Relaxed structures: Pd2AuCu3

In Pd2AuCu3, every Pd atom was replaced by Li, Ni or Pt. Each began in the structure of Pd2AuCu3, and the atoms and the lattice relaxed within its symmetry.

Pd2AuCu3 (P4/mmm), relaxed in optPBE-vdW (VASP):
{"group": "P4/mmm", "cell": {"a": 3.103, "c": 8.91}, "sites": [["Au", "1b", 0, 0, 0.5], ["Cu", "1c", 0.5, 0.5, 0], ["Cu", "2h", 0.5, 0.5, 0.3251], ["Pd", "2g", 0, 0, 0.1639]]}

Li2AuCu3 (P4/mmm), unstable to distortion according to a learned potential, relaxed in PBEsol (our DFT code):
{"group": "P4/mmm", "cell": {"a": 3.109, "c": 8.042}, "sites": [["Au", "1b", 0, 0, 0.5], ["Cu", "1c", 0.5, 0.5, 0], ["Cu", "2h", 0.5, 0.5, 0.3201], ["Li", "2g", 0, 0, 0.1657]]}

Li2AuCu3 (P4/mmm), unstable to distortion according to a learned potential, relaxed in optPBE-vdW (VASP):
{"group": "P4/mmm", "cell": {"a": 3.198, "c": 8.183}, "sites": [["Au", "1b", 0, 0, 0.5], ["Cu", "1c", 0.5, 0.5, 0], ["Cu", "2h", 0.5, 0.5, 0.3194], ["Li", "2g", 0, 0, 0.167]]}

Li2AuCu3 (P4/mmm), unstable to distortion according to a learned potential, relaxed in HSE06 (our DFT code):
{"group": "P4/mmm", "cell": {"a": 3.226, "c": 8.008}, "sites": [["Au", "1b", 0, 0, 0.5], ["Cu", "1c", 0.5, 0.5, 0], ["Cu", "2h", 0.5, 0.5, 0.3279], ["Li", "2g", 0, 0, 0.169]]}

Ni2AuCu3 (P4/mmm), relaxed in PBEsol (our DFT code):
{"group": "P4/mmm", "cell": {"a": 2.888, "c": 8.578}, "sites": [["Au", "1b", 0, 0, 0.5], ["Cu", "1c", 0.5, 0.5, 0], ["Cu", "2h", 0.5, 0.5, 0.3054], ["Ni", "2g", 0, 0, 0.1525]]}

Ni2AuCu3 (P4/mmm), relaxed in optPBE-vdW (VASP):
{"group": "P4/mmm", "cell": {"a": 2.972, "c": 8.67}, "sites": [["Au", "1b", 0, 0, 0.5], ["Cu", "1c", 0.5, 0.5, 0], ["Cu", "2h", 0.5, 0.5, 0.3047], ["Ni", "2g", 0, 0, 0.1523]]}

Ni2AuCu3 (P4/mmm), relaxed in HSE06 (our DFT code):
{"group": "P4/mmm", "cell": {"a": 2.91, "c": 8.745}, "sites": [["Au", "1b", 0, 0, 0.5], ["Cu", "1c", 0.5, 0.5, 0], ["Cu", "2h", 0.5, 0.5, 0.3049], ["Ni", "2g", 0, 0, 0.1519]]}

Pt2AuCu3 (P4/mmm), relaxed in PBEsol (our DFT code):
{"group": "P4/mmm", "cell": {"a": 3.02, "c": 8.862}, "sites": [["Au", "1b", 0, 0, 0.5], ["Cu", "1c", 0.5, 0.5, 0], ["Cu", "2h", 0.5, 0.5, 0.3272], ["Pt", "2g", 0, 0, 0.1648]]}

Pt2AuCu3 (P4/mmm), relaxed in optPBE-vdW (VASP):
{"group": "P4/mmm", "cell": {"a": 3.104, "c": 8.961}, "sites": [["Au", "1b", 0, 0, 0.5], ["Cu", "1c", 0.5, 0.5, 0], ["Cu", "2h", 0.5, 0.5, 0.3259], ["Pt", "2g", 0, 0, 0.1646]]}

Pt2AuCu3 (P4/mmm), relaxed in HSE06 (our DFT code):
{"group": "P4/mmm", "cell": {"a": 3.047, "c": 8.964}, "sites": [["Au", "1b", 0, 0, 0.5], ["Cu", "1c", 0.5, 0.5, 0], ["Cu", "2h", 0.5, 0.5, 0.3261], ["Pt", "2g", 0, 0, 0.1645]]}

Pt2AuCu3 (P4/mmm), relaxed in LDA (SIESTA):
{"group": "P4/mmm", "cell": {"a": 2.984, "c": 8.846}, "sites": [["Au", "1b", 0, 0, 0.5], ["Cu", "1c", 0.5, 0.5, 0], ["Cu", "2h", 0.5, 0.5, 0.3271], ["Pt", "2g", 0, 0, 0.1648]]}

Li2AuCu3 (P4/mmm), held on the lattice of Pd2AuCu3, relaxed in r2SCAN (our DFT code):
{"group": "P4/mmm", "cell": {"a": 3.05, "c": 8.785}, "sites": [["Au", "1b", 0, 0, 0.5], ["Cu", "1c", 0.5, 0.5, 0], ["Cu", "2h", 0.5, 0.5, 0.3213], ["Li", "2g", 0, 0, 0.1648]]}

Li2AuCu3 (P4/mmm), held on the lattice of Pd2AuCu3, relaxed in PBEsol (our DFT code):
{"group": "P4/mmm", "cell": {"a": 3.031, "c": 8.725}, "sites": [["Au", "1b", 0, 0, 0.5], ["Cu", "1c", 0.5, 0.5, 0], ["Cu", "2h", 0.5, 0.5, 0.3212], ["Li", "2g", 0, 0, 0.1649]]}

Li2AuCu3 (P4/mmm), held on the lattice of Pd2AuCu3, relaxed in optPBE-vdW (VASP):
{"group": "P4/mmm", "cell": {"a": 3.103, "c": 8.91}, "sites": [["Au", "1b", 0, 0, 0.5], ["Cu", "1c", 0.5, 0.5, 0], ["Cu", "2h", 0.5, 0.5, 0.3193], ["Li", "2g", 0, 0, 0.1655]]}

Li2AuCu3 (P4/mmm), held on the lattice of Pd2AuCu3, relaxed in HSE06 (our DFT code):
{"group": "P4/mmm", "cell": {"a": 3.059, "c": 8.9}, "sites": [["Au", "1b", 0, 0, 0.5], ["Cu", "1c", 0.5, 0.5, 0], ["Cu", "2h", 0.5, 0.5, 0.3223], ["Li", "2g", 0, 0, 0.1655]]}
